Relaxed structures: PdCu4

In PdCu4, every Cu atom was replaced by Li, Zn or Au. Each began in the structure of PdCu4, and the atoms and the lattice relaxed within its symmetry.

PdCu4 (Immm), relaxed in PBEsol (our DFT code):
{"group": "Immm", "cell": {"a": 2.652, "b": 3.488, "c": 13.014}, "sites": [["Cu", "4i", 0, 0, 0.2019], ["Cu", "4i", 0, 0, 0.3937], ["Pd", "2a", 0, 0, 0]]}

PdCu4 (Immm), relaxed in BEEF-vdW (VASP):
{"group": "Immm", "cell": {"a": 2.733, "b": 3.577, "c": 13.375}, "sites": [["Cu", "4i", 0, 0, 0.2017], ["Cu", "4i", 0, 0, 0.3939], ["Pd", "2a", 0, 0, 0]]}

PdCu4 (Immm), relaxed in HSEsol (our DFT code):
{"group": "Immm", "cell": {"a": 2.671, "b": 3.491, "c": 13.028}, "sites": [["Cu", "4i", 0, 0, 0.2015], ["Cu", "4i", 0, 0, 0.3945], ["Pd", "2a", 0, 0, 0]]}

PdCu4 (Immm), relaxed in HSE06 (our DFT code):
{"group": "Immm", "cell": {"a": 2.705, "b": 3.549, "c": 13.18}, "sites": [["Cu", "4i", 0, 0, 0.2015], ["Cu", "4i", 0, 0, 0.3949], ["Pd", "2a", 0, 0, 0]]}

PdLi4 (Immm), relaxed in PBEsol (our DFT code):
{"group": "Immm", "cell": {"a": 2.845, "b": 3.855, "c": 14.319}, "sites": [["Li", "4i", 0, 0, 0.1852], ["Li", "4i", 0, 0, 0.416], ["Pd", "2a", 0, 0, 0]]}

PdLi4 (Immm), relaxed in BEEF-vdW (VASP):
{"group": "Immm", "cell": {"a": 2.941, "b": 3.823, "c": 14.352}, "sites": [["Li", "4i", 0, 0, 0.1882], ["Li", "4i", 0, 0, 0.414], ["Pd", "2a", 0, 0, 0]]}

PdLi4 (Immm), relaxed in HSE06 (our DFT code):
{"group": "Immm", "cell": {"a": 2.919, "b": 3.812, "c": 14.546}, "sites": [["Li", "4i", 0, 0, 0.1854], ["Li", "4i", 0, 0, 0.4168], ["Pd", "2a", 0, 0, 0]]}

PdZn4 (Immm), relaxed in PBEsol (our DFT code):
{"group": "Immm", "cell": {"a": 2.797, "b": 3.727, "c": 13.313}, "sites": [["Pd", "2a", 0, 0, 0], ["Zn", "4i", 0, 0, 0.1989], ["Zn", "4i", 0, 0, 0.4016]]}

PdZn4 (Immm), relaxed in BEEF-vdW (VASP):
{"group": "Immm", "cell": {"a": 2.914, "b": 3.814, "c": 13.69}, "sites": [["Pd", "2a", 0, 0, 0], ["Zn", "4i", 0, 0, 0.1987], ["Zn", "4i", 0, 0, 0.4021]]}

PdZn4 (Immm), relaxed in HSE06 (our DFT code) (doubtful: it relaxed to a cell whose proportions differ from the given one's by over 8%):
{"group": "Immm", "cell": {"a": 2.967, "b": 3.595, "c": 13.764}, "sites": [["Pd", "2a", 0, 0, 0], ["Zn", "4i", 0, 0, 0.197], ["Zn", "4i", 0, 0, 0.4039]]}

PdAu4 (Immm), relaxed in PBEsol (our DFT code):
{"group": "Immm", "cell": {"a": 2.889, "b": 3.991, "c": 14.281}, "sites": [["Au", "4i", 0, 0, 0.1986], ["Au", "4i", 0, 0, 0.4024], ["Pd", "2a", 0, 0, 0]]}

PdAu4 (Immm), relaxed in BEEF-vdW (VASP):
{"group": "Immm", "cell": {"a": 2.991, "b": 4.088, "c": 14.714}, "sites": [["Au", "4i", 0, 0, 0.1984], ["Au", "4i", 0, 0, 0.4026], ["Pd", "2a", 0, 0, 0]]}

PdAu4 (Immm), relaxed in HSEsol (our DFT code):
{"group": "Immm", "cell": {"a": 2.889, "b": 3.978, "c": 14.284}, "sites": [["Au", "4i", 0, 0, 0.1986], ["Au", "4i", 0, 0, 0.4023], ["Pd", "2a", 0, 0, 0]]}

PdAu4 (Immm), relaxed in HSE06 (our DFT code):
{"group": "Immm", "cell": {"a": 2.928, "b": 4.019, "c": 14.446}, "sites": [["Au", "4i", 0, 0, 0.1986], ["Au", "4i", 0, 0, 0.4023], ["Pd", "2a", 0, 0, 0]]}

PdZn4 (Immm), held on the lattice of PdCu4, relaxed in r2SCAN (our DFT code):
{"group": "Immm", "cell": {"a": 2.67, "b": 3.488, "c": 13.106}, "sites": [["Pd", "2a", 0, 0, 0], ["Zn", "4i", 0, 0, 0.1996], ["Zn", "4i", 0, 0, 0.3991]]}

PdZn4 (Immm), held on the lattice of PdCu4, relaxed in PBEsol (our DFT code):
{"group": "Immm", "cell": {"a": 2.652, "b": 3.488, "c": 13.014}, "sites": [["Pd", "2a", 0, 0, 0], ["Zn", "4i", 0, 0, 0.1997], ["Zn", "4i", 0, 0, 0.399]]}

PdZn4 (Immm), held on the lattice of PdCu4, relaxed in BEEF-vdW (VASP):
{"group": "Immm", "cell": {"a": 2.733, "b": 3.577, "c": 13.376}, "sites": [["Pd", "2a", 0, 0, 0], ["Zn", "4i", 0, 0, 0.1996], ["Zn", "4i", 0, 0, 0.3997]]}

PdZn4 (Immm), held on the lattice of PdCu4, relaxed in HSE06 (our DFT code):
{"group": "Immm", "cell": {"a": 2.705, "b": 3.548, "c": 13.181}, "sites": [["Pd", "2a", 0, 0, 0], ["Zn", "4i", 0, 0, 0.1991], ["Zn", "4i", 0, 0, 0.4006]]}
